Computed properties of MgPd3Cu2 (P-3m1)

The starting structure is a calculated one from the Open Quantum Materials Database.

How was it computed?
Our DFT code relaxed the cell in r2SCAN, with our DFT code's soft PAW datasets, plane waves to 500 eV, Gaussian smearing of 0.1 eV. A copy was also relaxed with PBEsol (our DFT code) and the machine-learned potential PET-MAD-S 1.6.

Computing times, on virtual CPUs of a shared AMD EPYC server
Method | k-points | One run
r2SCAN (our DFT code) | 9×9×7 | 40 s on 1 CPU
r2SCAN (VASP) | 9×9×7 | not given
PBEsol (our DFT code) | 9×9×7 | 24 s on 1 CPU
r2SCAN+SOC (our DFT code) | 9×9×7 | 48 s on 2 CPUs
r2SCAN-L (VASP) | 9×9×7 | not given
HSE06 (our DFT code) | 9×9×7 | 40 s on 8 CPUs
PET-MAD-S 1.6 | n/a | under 1 s on 1 CPU
One run is the wall time to compute the 6-atom cell from scratch, at fixed geometry with those k-points, plus any analysis of its bands, orbitals and charges, which differs between methods.

The density of states is a broadened average over interpolated bands, and can be 20% or more from the value at the Fermi level itself.

Where are the atoms?
The crystal is trigonal (P-3m1). Its primitive cell in POSCAR format:
MgPd3Cu2
1.0
4.2753 0 0
-2.1376 3.7025 0
0 0 5.2457
Mg Cu Pd
1 2 3
Direct
0 0 0
0.3333 0.6667 0.6652
0.6667 0.3333 0.3348
0 0 0.5
0.3333 0.6667 0.1743
0.6667 0.3333 0.8257

What does the calculation predict?
Property | Method and value
Formation energy (eV/atom) | r2SCAN gives −0.380, PBEsol gives −0.359, PET-MAD-S 1.6 gives −0.362
Volume per atom (Å³) | r2SCAN gives 13.84, PBEsol gives 13.62, PET-MAD-S 1.6 gives 13.95
Bulk modulus (GPa) | PBEsol gives 155, PET-MAD-S 1.6 gives 124
Density of states at E_F (states/eV per atom) | r2SCAN gives 0.20, PBEsol gives 0.22
Shear modulus (GPa) | PBEsol gives 55, PET-MAD-S 1.6 gives 41
Debye temperature from elasticity (K) | PBEsol gives 337, PET-MAD-S 1.6 gives 292
Highest phonon at Γ (cm⁻¹) | PBEsol gives 311, PET-MAD-S 1.6 gives 294

It has no band gap in r2SCAN. It has none in HSE06 either. The force field EAM has no result, as it relaxes the crystal to another structure.

What is known of its stability?
At 0 K, PBEsol finds no imaginary vibration at the zone centre.